Computed properties of CsRbPbCd2Se4 (Cm)

This crystal was modelled from Rb2PbCd2Se4 (C2/m) by replacing 50% of the Rb by Cs in an ordered pattern.

VASP relaxed the cell in HSE06, with PBE PAW potentials (Se, Rb_sv, Cd, Cs_sv, Pb_d), a 450 eV cutoff, Gaussian smearing of 0.02 eV, 25% exact exchange screened at 0.2 1/Å, and energies, forces and stresses corrected to twice the k-points along each axis by r2SCAN's change. A copy was also relaxed with r2SCAN (VASP) and the machine-learned potential PET-OMAD-S+D3(BJ).

Computing times, on virtual CPUs of a shared Intel Xeon server
Method | k-points | One run
HSE06 (VASP) | 4×2×4 | not given
r2SCAN (VASP) | 6×3×6 | not given
rSCAN (GPAW) | 6×3×6 | 14 min on 8 CPUs
TASK (GPAW) | 6×3×6 | 4.5 min on 6 CPUs
DD-r2SCANH (VASP) | 3×2×3 | not given
PET-OMAD-S+D3(BJ) | n/a | under 1 s on 1 CPU
One run is the wall time to compute the 9-atom cell from scratch, at fixed geometry with those k-points, plus any analysis of its bands, orbitals and charges, which differs between methods. One run of DD-r2SCANH (VASP) leaves out the run for its permittivity. Semilocal runs correct the energies, forces and stresses of HSE06 (VASP) for a coarse k-mesh, and a single run's time leaves them out.

Spin-orbit coupling is left out of the properties listed below, though the crystal holds Pb. The HSE06 k-mesh is coarse, which can put its gap about 0.05 eV off.

The crystal is monoclinic (Cm). Its primitive cell in fractional coordinates:
a, b, c = 4.438, 8.388, 8.686 Å; α, β, γ = 108.16°, 104.8°, 90°
Se 0.2061 0.1734 0.4123
Se 0.7956 0.8245 0.5912
Se 0.4779 0.2435 0.9558
Se 0.5182 0.7604 0.0365
Cs 0.1275 0.5409 0.2549
Rb 0.878 0.4586 0.7561
Cd 0.3299 0.0209 0.6598
Cd 0.6687 0.9776 0.3374
Pb 0.998 0.0001 0.9959

At 0 K, PET-OMAD-S+D3(BJ) finds no imaginary vibration in a supercell of 18 atoms.

Property | HSE06 | r2SCAN | PET-OMAD-S+D3(BJ)
Band gap (eV) | 2.15 | 1.74 | n/a
Formation energy (eV/atom) | −0.929 | −0.995 | −0.801
Volume per atom (Å³) | 32.88 | 32.64 | 29.25
Bulk modulus (GPa) | n/a | n/a | 30
Harmonic-mean electron mass (m_e) | 0.448 | 0.473 | n/a

In HSE06 the gap is indirect. Local-orbital LDA in the program GPAW disagrees on the band gap, giving 1.15 eV. LDA in the program GPAW disagrees on the band gap, giving 1.18 eV.